Computed properties of In4Ga2As3Sb3 (Cm)

In4Ga2As3Sb3 was modelled from In4Al2As3Sb3 (Cm; itself made from InAs by substitution) by replacing Al by Ga.

How was it computed?
PBE: plane-wave DFT (GPAW), gave the structure
PET-MAD-S 1.6: machine-learned potential, relaxed for itself

Computing times, on virtual CPUs of a shared server
Method | k-points | One run
PBE (GPAW) | 7×5×7 | 7.5 min on 8 CPUs
PET-MAD-S 1.6 | n/a | under 1 s on 1 CPU
One run is the wall time to compute the 12-atom cell from scratch, at fixed geometry with those k-points, plus any analysis of its bands, orbitals and charges, which differs between methods.

The density of states is a broadened average over interpolated bands, and can be 20% or more from the value at the Fermi level itself.

What does the calculation predict?
Property | Method and value
Formation energy (eV/atom) | PBE gives −0.174, PET-MAD-S 1.6 gives −0.274
Volume per atom (Å³) | PBE gives 30.69, PET-MAD-S 1.6 gives 29.58
Bulk modulus (GPa) | PET-MAD-S 1.6 gives 49
Density of states within 0.4 eV of E_F (states/eV per atom) | PBE gives 0.08

It has no band gap in PBE.

What is known of its stability?
At 0 K, PET-MAD-S 1.6 finds no imaginary vibration in a supercell of 24 atoms.

Where are the atoms?
data_In4Ga2As3Sb3
_symmetry_space_group_name_H-M 'Cm'
_symmetry_Int_Tables_number 8
_cell_length_a 23.006
_cell_length_b 4.425
_cell_length_c 7.664
_cell_angle_alpha 90
_cell_angle_beta 109.25
_cell_angle_gamma 90
loop_
_atom_site_label
_atom_site_fract_x
_atom_site_fract_y
_atom_site_fract_z
Ga1 0.8658 0 0.8708
Ga2 0.7129 0 0.0542
As1 0.6735 0 0.3258
As2 0.3355 0 0.6785
As3 0.8283 0 0.1533
In1 0.55 0 0.2073
In2 0.2123 0 0.5363
In3 0.0414 0 0.7166
In4 0.3688 0 0.3648
Sb1 0.9908 0 0.9992
Sb2 0.4993 0 0.4921
Sb3 0.1713 0 0.8512